Computed properties of AsSeCl (C2/m)

The starting structure is a calculated one from the Alexandria database (agm001029249).

rVV10: plane-wave DFT (our DFT code), gave the structure
HSE06+D3(BJ): hybrid DFT (our DFT code), relaxed for itself
PET-MAD-S 1.6+D3(BJ): machine-learned potential, relaxed for itself

Computing times, on virtual CPUs of a shared AMD EPYC server
Method | k-points | One run
rVV10 (our DFT code) | 7×4×7 | 27 s on 1 CPU
r2SCAN+D3(BJ) (VASP) | 7×4×7 | not given
TASK (VASP) | 7×4×7 | not given
DD-PBE0 (our DFT code) | 4×3×4 | 53 s on 1 CPU
HSE06+D3(BJ) (our DFT code) | 4×3×4 | 85 s on 1 CPU
HSE06+D3(BJ) (VASP) | 4×3×4 | not given
PET-MAD-S 1.6+D3(BJ) | n/a | under 1 s on 1 CPU
One run is the wall time to compute the 6-atom cell from scratch, at fixed geometry with those k-points, plus any analysis of its bands, orbitals and charges, which differs between methods. One run of DD-PBE0 (our DFT code) leaves out the run for its permittivity. Semilocal runs correct the energies, forces and stresses of HSE06+D3(BJ) (our DFT code) and HSE06+D3(BJ) (VASP) for a coarse k-mesh, and a single run's time leaves them out.

HSE06+D3(BJ) (our DFT code): In tests on layered crystals, this functional made a layer's own lattice about 1% too small, and put the layers about 3% too close. The HSE06+D3(BJ) k-mesh is coarse, which can put its gap about 0.05 eV off. The geometry comes from the rVV10 functional, which tends to make lattice constants too large, by up to about 3%.

The crystal is monoclinic (C2/m). Its primitive cell in JSON:
{"lattice_angstrom": [[0.0, 3.7869, 0.0], [-1.5057, 0.0, 6.3996], [6.2493, -1.8934, 0.0969]], "species": ["Cl", "Cl", "As", "As", "Se", "Se"], "fractional": [[0.3858, 0.6436, 0.7715], [0.6142, 0.3564, 0.2285], [0.2529, 0.2328, 0.5057], [0.7471, 0.7672, 0.4943], [0.1235, 0.8679, 0.247], [0.8765, 0.1321, 0.753]]}

At 0 K, rVV10 finds no imaginary vibration at the zone centre, though HSE06+D3(BJ) finds almost no stiffness against one strain.

Property | rVV10 | HSE06+D3(BJ) | PET-MAD-S 1.6+D3(BJ)
Band gap (eV) | 0.92 | 1.52 | n/a
Formation energy (eV/atom) | −0.467 | −0.378 | −0.438
Volume per atom (Å³) | 25.33 | 23.61 | 24.57
Bulk modulus (GPa) | 28 | n/a | 21
Harmonic-mean electron mass (m_e) | 0.303 | n/a | n/a
Harmonic-mean hole mass (m_e) | 0.67 | 0.71 | n/a

In rVV10 the gap is indirect; the valence edge is mainly Se p; the conduction edge is mainly As p. r2SCAN+D3(BJ) in the program VASP disagrees on the harmonic-mean electron mass, giving 0.563 m_e.